Computed properties of NaAlSeS (C2)

NaAlSeS was modelled from NaAlSe2 (C2/c) by replacing 50% of the Se by S in an ordered pattern.

Method
Structure relaxed by HSE06 in our DFT code. Relaxed separately: r2SCAN (our DFT code) and the machine-learned potential PET-OMat-S.

Computing times, on virtual CPUs of a shared AMD EPYC server
Method | k-points | One run
HSE06 (our DFT code) | 4×4×5 | 71 s on 2 CPUs
r2SCAN (our DFT code) | 4×4×5 | 49 s on 1 CPU
MVS (VASP) | 4×4×5 | not given
MS2 (GPAW) | 4×4×5 | not given
MN12-SX (VASP) | 3×3×3 | not given
HSE06+BSE (VASP) | 5×5×5 | not given
PET-OMat-S | n/a | under 1 s on 1 CPU
One run is the wall time to compute the 8-atom cell from scratch, at fixed geometry with those k-points, plus any analysis of its bands, orbitals and charges, which differs between methods. The time of a method with +BSE in its name includes its semilocal bands and screening, but not the run whose gap it borrows.

The formation energy's elemental references include the S8 molecule.

Structure
data_NaAlSeS
_symmetry_space_group_name_H-M 'C2'
_symmetry_Int_Tables_number 5
_cell_length_a 8.59
_cell_length_b 9.284
_cell_length_c 6.064
_cell_angle_alpha 90
_cell_angle_beta 126.29
_cell_angle_gamma 90
loop_
_atom_site_label
_atom_site_fract_x
_atom_site_fract_y
_atom_site_fract_z
Na1 0 0.118 0.5
Na2 0 0.8761 0
Al1 0 0.5161 0.5
Al2 0 0.4954 0
Se1 0.1982 0.3718 0.4267
S1 0.3192 0.1255 0.085

Properties
Property | HSE06 | r2SCAN | PET-OMat-S
Band gap (eV) | 3.98 | 3.68 | n/a
Formation energy (eV/atom) | −1.248 | −1.311 | −1.119
Volume per atom (Å³) | 24.36 | 23.70 | 24.83
Bulk modulus (GPa) | n/a | n/a | 17
Harmonic-mean electron mass (m_e) | n/a | 0.266 | n/a

LDA in the program VASP disagrees on the volume per atom, giving 21.37 Å³. Local-orbital BLYP in the program SIESTA has no result, as its relaxation didn't settle in 14 steps. Local-orbital PBEsol in the program CP2K has no result, as its relaxation didn't settle in 14 steps. Excitons were added by the Bethe-Salpeter equation (HSE06+BSE, in VASP), on r2SCAN bands moved rigidly to the gap of HSE06. The equation's k-mesh and limited bands can put its refractive index 5% off, or 10% near the absorption edge. HSE06's gap is often 1 to 3 eV too narrow in a wide-gap crystal, and about 1 eV in a thin film, which puts the excitons too low by as much, and an index up to 15% too high. In HSE06+BSE, the mean refractive index at 589 nm is 2.32.

Stability
At 0 K, HSE06 finds no imaginary vibration at the zone centre, though PET-OMat-S finds a vibration that is very soft or unstable. Its HSE06 energy of mixing from NaAlSe2 and NaAlS2 in the C2/c structure is +5 meV/atom.